Relaxed structures: GaAl3N3As

Biaxial strain was applied to GaAl3N3As in the (0001) plane. Positive strain is tensile. Indices refer to the conventional cell of the ordered crystal (P3m1). The atoms and the rest of the lattice relaxed, so that the only stress is the imposed one.

GaAl3N3As (P3m1), relaxed in N12 (VASP):
{"group": "P3m1", "cell": {"a": 3.195, "c": 11.367}, "sites": [["Al", "1b", "1/3", "2/3", 0.0565], ["Al", "1c", "2/3", "1/3", 0.2672], ["Al", "1c", "2/3", "1/3", 0.7071], ["As", "1c", "2/3", "1/3", 0.9254], ["Ga", "1b", "1/3", "2/3", 0.4877], ["N", "1b", "1/3", "2/3", 0.2216], ["N", "1b", "1/3", "2/3", 0.6614], ["N", "1c", "2/3", "1/3", 0.4331]]}

GaAl3N3As (P3m1), relaxed in LDA (GPAW):
{"group": "P3m1", "cell": {"a": 3.255, "c": 11.252}, "sites": [["Al", "1b", "1/3", "2/3", 0.0507], ["Al", "1c", "2/3", "1/3", 0.2657], ["Al", "1c", "2/3", "1/3", 0.7096], ["As", "1c", "2/3", "1/3", 0.9287], ["Ga", "1b", "1/3", "2/3", 0.4885], ["N", "1b", "1/3", "2/3", 0.218], ["N", "1b", "1/3", "2/3", 0.6655], ["N", "1c", "2/3", "1/3", 0.4333]]}

GaAl3N3As (P3m1), relaxed in HSE06 (our DFT code):
{"group": "P3m1", "cell": {"a": 3.301, "c": 11.112}, "sites": [["Al", "1b", "1/3", "2/3", 0.0472], ["Al", "1c", "2/3", "1/3", 0.2648], ["Al", "1c", "2/3", "1/3", 0.7105], ["As", "1c", "2/3", "1/3", 0.9318], ["Ga", "1b", "1/3", "2/3", 0.488], ["N", "1b", "1/3", "2/3", 0.217], ["N", "1b", "1/3", "2/3", 0.6656], ["N", "1c", "2/3", "1/3", 0.4351]]}

GaAl3N3As (P3m1), relaxed in HSE12s (our DFT code):
{"group": "P3m1", "cell": {"a": 3.289, "c": 11.082}, "sites": [["Al", "1b", "1/3", "2/3", 0.0477], ["Al", "1c", "2/3", "1/3", 0.265], ["Al", "1c", "2/3", "1/3", 0.7102], ["As", "1c", "2/3", "1/3", 0.9318], ["Ga", "1b", "1/3", "2/3", 0.4877], ["N", "1b", "1/3", "2/3", 0.2173], ["N", "1b", "1/3", "2/3", 0.6651], ["N", "1c", "2/3", "1/3", 0.4351]]}

GaAl3N3As (P3m1), -0.8% biaxial strain in the (0001) plane, relaxed in r2SCAN (our DFT code) (doubtful: the k-mesh, or the interpolation on it, may be too coarse):
{"group": "P3m1", "cell": {"a": 3.285, "c": 11.139}, "sites": [["Al", "1b", "1/3", "2/3", 0.0463], ["Al", "1c", "2/3", "1/3", 0.2647], ["Al", "1c", "2/3", "1/3", 0.7118], ["As", "1c", "2/3", "1/3", 0.9316], ["Ga", "1b", "1/3", "2/3", 0.4888], ["N", "1b", "1/3", "2/3", 0.216], ["N", "1b", "1/3", "2/3", 0.6662], ["N", "1c", "2/3", "1/3", 0.4347]]}

GaAl3N3As (P3m1), -0.8% biaxial strain in the (0001) plane, relaxed in PBEsol (our DFT code):
{"group": "P3m1", "cell": {"a": 3.238, "c": 11.381}, "sites": [["Al", "1b", "1/3", "2/3", 0.0522], ["Al", "1c", "2/3", "1/3", 0.2672], ["Al", "1c", "2/3", "1/3", 0.7087], ["As", "1c", "2/3", "1/3", 0.9273], ["Ga", "1b", "1/3", "2/3", 0.4888], ["N", "1b", "1/3", "2/3", 0.2187], ["N", "1b", "1/3", "2/3", 0.663], ["N", "1c", "2/3", "1/3", 0.4342]]}

GaAl3N3As (P3m1), -0.8% biaxial strain in the (0001) plane, relaxed in LDA (GPAW):
{"group": "P3m1", "cell": {"a": 3.23, "c": 11.322}, "sites": [["Al", "1b", "1/3", "2/3", 0.0516], ["Al", "1c", "2/3", "1/3", 0.2663], ["Al", "1c", "2/3", "1/3", 0.7099], ["As", "1c", "2/3", "1/3", 0.9277], ["Ga", "1b", "1/3", "2/3", 0.4889], ["N", "1b", "1/3", "2/3", 0.218], ["N", "1b", "1/3", "2/3", 0.6648], ["N", "1c", "2/3", "1/3", 0.4328]]}

GaAl3N3As (P3m1), -0.8% biaxial strain in the (0001) plane, relaxed in HSE06 (our DFT code):
{"group": "P3m1", "cell": {"a": 3.275, "c": 11.162}, "sites": [["Al", "1b", "1/3", "2/3", 0.0477], ["Al", "1c", "2/3", "1/3", 0.2651], ["Al", "1c", "2/3", "1/3", 0.711], ["As", "1c", "2/3", "1/3", 0.9312], ["Ga", "1b", "1/3", "2/3", 0.4884], ["N", "1b", "1/3", "2/3", 0.2167], ["N", "1b", "1/3", "2/3", 0.6653], ["N", "1c", "2/3", "1/3", 0.4346]]}

GaAl3N3As (P3m1), -1.6% biaxial strain in the (0001) plane, relaxed in r2SCAN (our DFT code):
{"group": "P3m1", "cell": {"a": 3.258, "c": 11.217}, "sites": [["Al", "1b", "1/3", "2/3", 0.0478], ["Al", "1c", "2/3", "1/3", 0.2654], ["Al", "1c", "2/3", "1/3", 0.7114], ["As", "1c", "2/3", "1/3", 0.9305], ["Ga", "1b", "1/3", "2/3", 0.489], ["N", "1b", "1/3", "2/3", 0.2162], ["N", "1b", "1/3", "2/3", 0.6654], ["N", "1c", "2/3", "1/3", 0.4342]]}

GaAl3N3As (P3m1), -1.6% biaxial strain in the (0001) plane, relaxed in PBEsol (our DFT code):
{"group": "P3m1", "cell": {"a": 3.212, "c": 11.478}, "sites": [["Al", "1b", "1/3", "2/3", 0.054], ["Al", "1c", "2/3", "1/3", 0.2682], ["Al", "1c", "2/3", "1/3", 0.7083], ["As", "1c", "2/3", "1/3", 0.9258], ["Ga", "1b", "1/3", "2/3", 0.489], ["N", "1b", "1/3", "2/3", 0.2194], ["N", "1b", "1/3", "2/3", 0.6616], ["N", "1c", "2/3", "1/3", 0.4337]]}

GaAl3N3As (P3m1), -1.6% biaxial strain in the (0001) plane, relaxed in LDA (GPAW):
{"group": "P3m1", "cell": {"a": 3.204, "c": 11.4}, "sites": [["Al", "1b", "1/3", "2/3", 0.0528], ["Al", "1c", "2/3", "1/3", 0.267], ["Al", "1c", "2/3", "1/3", 0.71], ["As", "1c", "2/3", "1/3", 0.9265], ["Ga", "1b", "1/3", "2/3", 0.4894], ["N", "1b", "1/3", "2/3", 0.2183], ["N", "1b", "1/3", "2/3", 0.6638], ["N", "1c", "2/3", "1/3", 0.4322]]}

GaAl3N3As (P3m1), -1.6% biaxial strain in the (0001) plane, relaxed in HSE06 (our DFT code):
{"group": "P3m1", "cell": {"a": 3.249, "c": 11.205}, "sites": [["Al", "1b", "1/3", "2/3", 0.0479], ["Al", "1c", "2/3", "1/3", 0.2653], ["Al", "1c", "2/3", "1/3", 0.7117], ["As", "1c", "2/3", "1/3", 0.9306], ["Ga", "1b", "1/3", "2/3", 0.4888], ["N", "1b", "1/3", "2/3", 0.2164], ["N", "1b", "1/3", "2/3", 0.6651], ["N", "1c", "2/3", "1/3", 0.4342]]}

GaAl3N3As (P3m1), -2.4% biaxial strain in the (0001) plane, relaxed in r2SCAN (our DFT code) (doubtful: the k-mesh, or the interpolation on it, may be too coarse):
{"group": "P3m1", "cell": {"a": 3.232, "c": 11.349}, "sites": [["Al", "1b", "1/3", "2/3", 0.0509], ["Al", "1c", "2/3", "1/3", 0.2668], ["Al", "1c", "2/3", "1/3", 0.71], ["As", "1c", "2/3", "1/3", 0.9286], ["Ga", "1b", "1/3", "2/3", 0.489], ["N", "1b", "1/3", "2/3", 0.2175], ["N", "1b", "1/3", "2/3", 0.6636], ["N", "1c", "2/3", "1/3", 0.4336]]}

GaAl3N3As (P3m1), -2.4% biaxial strain in the (0001) plane, relaxed in PBEsol (our DFT code):
{"group": "P3m1", "cell": {"a": 3.185, "c": 11.56}, "sites": [["Al", "1b", "1/3", "2/3", 0.0554], ["Al", "1c", "2/3", "1/3", 0.269], ["Al", "1c", "2/3", "1/3", 0.7082], ["As", "1c", "2/3", "1/3", 0.9247], ["Ga", "1b", "1/3", "2/3", 0.4892], ["N", "1b", "1/3", "2/3", 0.2198], ["N", "1b", "1/3", "2/3", 0.6605], ["N", "1c", "2/3", "1/3", 0.4333]]}

GaAl3N3As (P3m1), -2.4% biaxial strain in the (0001) plane, relaxed in N12 (VASP):
{"group": "P3m1", "cell": {"a": 3.119, "c": 11.812}, "sites": [["Al", "1b", "1/3", "2/3", 0.0656], ["Al", "1c", "2/3", "1/3", 0.2731], ["Al", "1c", "2/3", "1/3", 0.7027], ["As", "1c", "2/3", "1/3", 0.9186], ["Ga", "1b", "1/3", "2/3", 0.4871], ["N", "1b", "1/3", "2/3", 0.2265], ["N", "1b", "1/3", "2/3", 0.6543], ["N", "1c", "2/3", "1/3", 0.4321]]}

GaAl3N3As (P3m1), -2.4% biaxial strain in the (0001) plane, relaxed in LDA (GPAW):
{"group": "P3m1", "cell": {"a": 3.178, "c": 11.491}, "sites": [["Al", "1b", "1/3", "2/3", 0.0544], ["Al", "1c", "2/3", "1/3", 0.2679], ["Al", "1c", "2/3", "1/3", 0.7098], ["As", "1c", "2/3", "1/3", 0.9251], ["Ga", "1b", "1/3", "2/3", 0.4897], ["N", "1b", "1/3", "2/3", 0.2188], ["N", "1b", "1/3", "2/3", 0.6627], ["N", "1c", "2/3", "1/3", 0.4317]]}

GaAl3N3As (P3m1), -2.4% biaxial strain in the (0001) plane, relaxed in HSE06 (our DFT code):
{"group": "P3m1", "cell": {"a": 3.222, "c": 11.252}, "sites": [["Al", "1b", "1/3", "2/3", 0.0484], ["Al", "1c", "2/3", "1/3", 0.2656], ["Al", "1c", "2/3", "1/3", 0.7123], ["As", "1c", "2/3", "1/3", 0.93], ["Ga", "1b", "1/3", "2/3", 0.4893], ["N", "1b", "1/3", "2/3", 0.2161], ["N", "1b", "1/3", "2/3", 0.6647], ["N", "1c", "2/3", "1/3", 0.4337]]}

GaAl3N3As (P3m1), -2.4% biaxial strain in the (0001) plane, relaxed in HSE12s (our DFT code):
{"group": "P3m1", "cell": {"a": 3.21, "c": 11.223}, "sites": [["Al", "1b", "1/3", "2/3", 0.049], ["Al", "1c", "2/3", "1/3", 0.2659], ["Al", "1c", "2/3", "1/3", 0.7119], ["As", "1c", "2/3", "1/3", 0.9299], ["Ga", "1b", "1/3", "2/3", 0.4891], ["N", "1b", "1/3", "2/3", 0.2164], ["N", "1b", "1/3", "2/3", 0.6642], ["N", "1c", "2/3", "1/3", 0.4337]]}

GaAl3N3As (P3m1), -2.4% biaxial strain in the (0001) plane, other dimensions held, relaxed in r2SCAN (our DFT code):
{"group": "P3m1", "cell": {"a": 3.232, "c": 11.085}, "sites": [["Al", "1b", "1/3", "2/3", 0.0477], ["Al", "1c", "2/3", "1/3", 0.2651], ["Al", "1c", "2/3", "1/3", 0.7115], ["As", "1c", "2/3", "1/3", 0.9296], ["Ga", "1b", "1/3", "2/3", 0.4891], ["N", "1b", "1/3", "2/3", 0.2167], ["N", "1b", "1/3", "2/3", 0.6658], ["N", "1c", "2/3", "1/3", 0.4346]]}

GaAl3N3As (P3m1), -2.4% biaxial strain in the (0001) plane, other dimensions held, relaxed in PBEsol (our DFT code):
{"group": "P3m1", "cell": {"a": 3.185, "c": 11.328}, "sites": [["Al", "1b", "1/3", "2/3", 0.0536], ["Al", "1c", "2/3", "1/3", 0.268], ["Al", "1c", "2/3", "1/3", 0.7088], ["As", "1c", "2/3", "1/3", 0.9245], ["Ga", "1b", "1/3", "2/3", 0.4893], ["N", "1b", "1/3", "2/3", 0.2196], ["N", "1b", "1/3", "2/3", 0.6623], ["N", "1c", "2/3", "1/3", 0.4341]]}

GaAl3N3As (P3m1), -2.4% biaxial strain in the (0001) plane, other dimensions held, relaxed in LDA (GPAW):
{"group": "P3m1", "cell": {"a": 3.178, "c": 11.252}, "sites": [["Al", "1b", "1/3", "2/3", 0.0523], ["Al", "1c", "2/3", "1/3", 0.2666], ["Al", "1c", "2/3", "1/3", 0.7105], ["As", "1c", "2/3", "1/3", 0.9254], ["Ga", "1b", "1/3", "2/3", 0.4897], ["N", "1b", "1/3", "2/3", 0.2184], ["N", "1b", "1/3", "2/3", 0.6646], ["N", "1c", "2/3", "1/3", 0.4325]]}

GaAl3N3As (P3m1), -2.4% biaxial strain in the (0001) plane, other dimensions held, relaxed in HSE06 (our DFT code):
{"group": "P3m1", "cell": {"a": 3.222, "c": 11.113}, "sites": [["Al", "1b", "1/3", "2/3", 0.048], ["Al", "1c", "2/3", "1/3", 0.2652], ["Al", "1c", "2/3", "1/3", 0.7118], ["As", "1c", "2/3", "1/3", 0.9297], ["Ga", "1b", "1/3", "2/3", 0.489], ["N", "1b", "1/3", "2/3", 0.2166], ["N", "1b", "1/3", "2/3", 0.6653], ["N", "1c", "2/3", "1/3", 0.4343]]}
